Hf6TiN7 (I4/mmm)

The starting structure is that of HfN (Fm-3m), with 1/7 of the Hf replaced by Ti in one ordered arrangement.

Our DFT code relaxed the cell in r2SCAN, with our DFT code's soft PAW datasets, plane waves to 500 eV, Gaussian smearing of 0.1 eV. A copy was also relaxed with the machine-learned potential MACE-MPA-0, the hybrid HSE06 (our DFT code) and the hybrid HSE12 (our DFT code).

Computing times, on virtual CPUs of a shared AMD EPYC server
Method | k-points | One run
r2SCAN (our DFT code) | 10×10×10 | 98 s on 2 CPUs
r2SCAN (VASP) | 10×10×10 | not given
MS1 (VASP) | 10×10×10 | not given
r2SCAN+D3(BJ)-ATM (our DFT code) | 10×10×10 | 38 s on 6 CPUs
HSE06 (our DFT code) | 10×10×10 | 62 s on 16 CPUs
HSE12 (our DFT code) | 10×10×10 | 71 s on 16 CPUs
MACE-MPA-0 | n/a | under 1 s on 1 CPU
One run is the wall time to compute the 14-atom cell from scratch, at fixed geometry with those k-points, plus any analysis of its bands, orbitals and charges, which differs between methods.

HSE06 tends to make a metal's bands too wide and its moments too large, so a GGA is often nearer to measurement. HSE12 tends to make a metal's bands too wide and its moments too large, so a GGA is often nearer to measurement. HSE12 is a refit of the screened hybrid HSE06, with more exact exchange. The density of states is a broadened average over interpolated bands, and can be 20% or more from the value at the Fermi level itself.

data_Hf6TiN7
_symmetry_space_group_name_H-M 'I4/mmm'
_symmetry_Int_Tables_number 139
_cell_length_a 3.177
_cell_length_b 3.177
_cell_length_c 31.495
_cell_angle_alpha 90
_cell_angle_beta 90
_cell_angle_gamma 90
loop_
_atom_site_label
_atom_site_fract_x
_atom_site_fract_y
_atom_site_fract_z
N1 0 0 0.5
N2 0 0 0.0699
N3 0 0 0.3586
N4 0 0 0.2137
Ti1 0 0 0
Hf1 0 0 0.4321
Hf2 0 0 0.1418
Hf3 0 0 0.2859

At 0 K, PBEsol in our DFT code finds no imaginary vibration at the zone centre.

Property | Method and value
Formation energy (eV/atom) | r2SCAN gives −1.880, MACE-MPA-0 gives −1.805, HSE06 gives −1.755
Bulk modulus (GPa) | MACE-MPA-0 gives 280
Density of states within 0.4 eV of E_F (states/eV per atom) | r2SCAN gives 0.33, HSE06 gives 0.28, HSE12 gives 0.26